Relaxed structures: ZrTiO4

A uniaxial stress strained ZrTiO4 along [010]. Positive strain is tensile. Indices refer to the conventional cell of the ordered crystal (C2/m). The atoms and the rest of the lattice relaxed, so that the only stress is the imposed one.

ZrTiO4 (C2/m), +0.8% uniaxial strain along [010], relaxed in PBEsol (VASP):
{"group": "C2/m", "cell": {"a": 12.67, "b": 3.898, "c": 6.76, "beta": 106.9}, "sites": [["O", "4i", 0.0625, 0, 0.3791], ["O", "4i", 0.1314, 0, 0.0283], ["O", "4i", 0.1501, 0.5, 0.719], ["O", "4i", 0.2328, 0.5, 0.3521], ["Ti", "4i", 0.1939, 0, 0.297], ["Zr", "4i", 0.1052, 0, 0.719]]}

ZrTiO4 (C2/m), +1.6% uniaxial strain along [010], relaxed in PBEsol (VASP):
{"group": "C2/m", "cell": {"a": 12.628, "b": 3.929, "c": 6.751, "beta": 106.76}, "sites": [["O", "4i", 0.0628, 0, 0.3787], ["O", "4i", 0.1328, 0, 0.0287], ["O", "4i", 0.1486, 0.5, 0.7173], ["O", "4i", 0.2329, 0.5, 0.3518], ["Ti", "4i", 0.1949, 0, 0.2976], ["Zr", "4i", 0.1054, 0, 0.7188]]}

ZrTiO4 (C2/m), +2.4% uniaxial strain along [010], relaxed in PBEsol (VASP):
{"group": "C2/m", "cell": {"a": 12.588, "b": 3.96, "c": 6.742, "beta": 106.64}, "sites": [["O", "4i", 0.063, 0, 0.3784], ["O", "4i", 0.134, 0, 0.0289], ["O", "4i", 0.1474, 0.5, 0.7158], ["O", "4i", 0.233, 0.5, 0.3516], ["Ti", "4i", 0.1959, 0, 0.2981], ["Zr", "4i", 0.1056, 0, 0.7186]]}

ZrTiO4 (C2/m), +2.4% uniaxial strain along [010], other dimensions held, relaxed in PBEsol (VASP):
{"group": "C2/m", "cell": {"a": 12.715, "b": 3.96, "c": 6.769, "beta": 107.04}, "sites": [["O", "4i", 0.0623, 0, 0.3772], ["O", "4i", 0.1343, 0, 0.028], ["O", "4i", 0.1488, 0.5, 0.7153], ["O", "4i", 0.2333, 0.5, 0.3519], ["Ti", "4i", 0.195, 0, 0.2974], ["Zr", "4i", 0.1061, 0, 0.7172]]}
